DyNi4Sn (P6/mmm)

The starting structure is Materials Project mp-1213139.

Method
VASP relaxed the atoms and the lattice in PBE, with PBE PAW potentials (Ni_pv, Sn_d, Dy_3), a 520 eV cutoff, Gaussian smearing of 0.1 eV and 4×4×7 k-points along the computed cell's own vectors. The spins are collinear and spin–orbit coupling is left out, so no moment has an orbital part. An atom's moment is the part within a sphere round it, so the atoms' moments needn't add up to the cell's.

Computing times, on virtual CPUs of a shared Intel Xeon server
Method | k-points | Work | Runs | Total CPU time
PBE (VASP) | 4×4×7 | 1 cell of 18 atoms, relaxed | 4 | 3.3 h
A total includes any relaxation, mostly from another method's geometry, and further runs for band edges, spin states, other properties or references, whose cells and meshes can differ.

The 4f electrons of Dy are frozen in the core, as in Dy³⁺, so no computed moment includes theirs. By Hund's rules the free ion has 10 μB, from spin and orbit together, and a crystal's field can lower that. The PBE formation energy is against the pure elements, each relaxed by the same method, and has no fitted corrections. In a test on known compounds, such values lay typically 0.05 eV per atom from measured enthalpies, and over 0.18 in one case of ten. It doesn't show whether the crystal is stable against other compounds.

Structure
The crystal is hexagonal, P6/mmm (No. 191), with a = 8.896 Å, c = 4.051 Å. These and the sites are of the conventional cell, and the computed one has 18 atoms.

Element | Site | Position | Spin moment in PBE, without the 4f electrons of Dy (μB)
Ni | 6l | 0.1758, 0.3517, 0 | 0.00
Ni | 6k | 0, 0.2910, 1/2 | 0.00
Sn | 3f | 0, 1/2, 0 | 0.00
Dy | 1a | 0, 0, 0 | 0.00
Dy | 2d | 1/3, 2/3, 1/2 | 0.00

Results
Net spin moment of the 18-atom cell, without the 4f electrons of Dy: PBE gives 0.00 μB
Formation energy: PBE gives −0.363 eV/atom
Volume: PBE gives 15.42 Å³ per atom

In PBE the state given has no atom with a moment of 0.1 μB or more, and no gap or one of under 0.1 eV. Its spins started with sizes of 1.5 μB on Ni. The crystal was first relaxed from a start with parallel spins, and two other patterns of signs were then tried at that geometry. Both ended with much the same moments as the first. An order that wasn't tried may lie lower. The relaxation kept the symmetry of the atoms and their starting spins. Any distortions of under 0.02 Å were then averaged out.